Relaxed structures: SnPtSSe3

One point defect at a time was put into SnPtSSe3: S vacancy; Sn-on-Pt antisite; Cu interstitial. The perfect cell has 24 atoms. Its lattice was held, and the atoms relaxed.

A neutral S vacancy in SnPtSSe3 (P3m1), 24-atom cell, relaxed in PBE+D3(BJ) (VASP):
23
Lattice="7.5412 0 0 -3.7706 6.5309 0 0 0 10.6664" pbc="T T T"
Sn 0.029 6.508 0.111
Sn -1.593 3.091 0.731
S 1.942 5.404 1.518
S 3.533 2.139 1.6
S -1.976 5.659 1.6
Se 5.614 1.137 3.945
Se -0.068 4.358 3.945
Se 1.757 1.157 3.978
Se 3.696 4.391 3.994
Pt 3.694 0.039 5.188
Pt 7.463 0.037 5.276
Pt 1.809 3.306 5.276
Pt 5.589 3.299 5.252
Se 3.707 2.183 6.511
Se -1.927 5.486 6.511
Se 1.78 5.498 6.539
Se -0.076 2.215 6.551
Se 1.914 1.066 9.089
Se 5.73 1.094 9.246
Se 4.143 4.133 9.17
Se 0.027 4.279 9.246
Sn 2.098 3.32 10.547
Sn 3.825 6.311 10.547

A neutral Sn-on-Pt antisite in SnPtSSe3 (P3m1), 24-atom cell, relaxed in PBE+D3(BJ) (VASP):
{"group": "P3m1", "cell": {"a": 7.541, "c": 10.666}, "sites": [["Pt", "3d", 0.0001, 0.5, 0.495], ["S", "1c", "2/3", "1/3", 0.1425], ["S", "3d", 0.1664, 0.3328, 0.147], ["Se", "1b", "1/3", "2/3", 0.3741], ["Se", "1b", "1/3", "2/3", 0.8615], ["Se", "1c", "2/3", "1/3", 0.6164], ["Se", "3d", 0.1771, 0.3543, 0.6246], ["Se", "3d", 0.3331, 0.1665, 0.8578], ["Se", "3d", 0.3536, 0.1768, 0.3663], ["Sn", "1a", 0, 0, 0.0096], ["Sn", "1a", 0, 0, 0.4952], ["Sn", "3d", 0.0002, 0.5001, 0.0095]]}

A neutral Cu interstitial in SnPtSSe3 (P3m1), 24-atom cell, relaxed in PBE+D3(BJ) (VASP):
{"group": "P3m1", "cell": {"a": 7.541, "c": 10.666}, "sites": [["Cu", "1c", "2/3", "1/3", 0.2353], ["Pt", "1c", "2/3", "1/3", 0.494], ["Pt", "3d", 0.1655, 0.3309, 0.4918], ["S", "1b", "1/3", "2/3", 0.138], ["S", "3d", 0.3374, 0.1687, 0.1331], ["Se", "1a", 0, 0, 0.3695], ["Se", "1a", 0, 0, 0.8497], ["Se", "1b", "1/3", "2/3", 0.6099], ["Se", "3d", 0.0047, 0.5023, 0.3724], ["Se", "3d", 0.0152, 0.5076, 0.839], ["Se", "3d", 0.3319, 0.166, 0.6126], ["Sn", "1c", "2/3", "1/3", 0.9681], ["Sn", "3d", 0.1682, 0.3365, 0.9994]]}
